Relaxed structures: TaNb5AsP5

In TaNb5AsP5, every P atom was replaced by Sb or Bi. Each began in the structure of TaNb5AsP5, and the atoms and the lattice relaxed within its symmetry.

TaNb5AsP5 (Imm2), relaxed in PBEsol:
{"group": "Imm2", "cell": {"a": 3.332, "b": 3.341, "c": 34.07}, "sites": [["As", "2a", 0, 0, 0.3609], ["Nb", "2a", 0, 0, 0.1663], ["Nb", "2a", 0, 0, 0.8309], ["Nb", "2b", 0, 0.5, 0.0837], ["Nb", "2b", 0, 0.5, 0.4192], ["Nb", "2b", 0, 0.5, 0.7487], ["P", "2a", 0, 0, 0.0284], ["P", "2a", 0, 0, 0.6933], ["P", "2b", 0, 0.5, 0.2758], ["P", "2b", 0, 0.5, 0.6108], ["P", "2b", 0, 0.5, 0.9459], ["Ta", "2a", 0, 0, 0.5013]]}

TaNb5AsSb5 (Imm2), relaxed in PBEsol:
{"group": "Imm2", "cell": {"a": 3.628, "b": 3.673, "c": 36.261}, "sites": [["As", "2b", 0, 0.5, 0.6396], ["Nb", "2a", 0, 0, 0.0872], ["Nb", "2a", 0, 0, 0.417], ["Nb", "2a", 0, 0, 0.7473], ["Nb", "2b", 0, 0.5, 0.1619], ["Nb", "2b", 0, 0.5, 0.8323], ["Sb", "2a", 0, 0, 0.2197], ["Sb", "2a", 0, 0, 0.5591], ["Sb", "2a", 0, 0, 0.8895], ["Sb", "2b", 0, 0.5, 0.3047], ["Sb", "2b", 0, 0.5, 0.9744], ["Ta", "2b", 0, 0.5, 0.502]]}

TaNb5AsBi5 (Imm2), relaxed in PBEsol:
{"group": "Imm2", "cell": {"a": 3.697, "b": 3.753, "c": 37.286}, "sites": [["As", "2a", 0, 0, 0.6394], ["Bi", "2a", 0, 0, 0.304], ["Bi", "2a", 0, 0, 0.9749], ["Bi", "2b", 0, 0.5, 0.2183], ["Bi", "2b", 0, 0.5, 0.5604], ["Bi", "2b", 0, 0.5, 0.8894], ["Nb", "2a", 0, 0, 0.16], ["Nb", "2a", 0, 0, 0.8323], ["Nb", "2b", 0, 0.5, 0.0892], ["Nb", "2b", 0, 0.5, 0.4173], ["Nb", "2b", 0, 0.5, 0.7464], ["Ta", "2a", 0, 0, 0.5031]]}
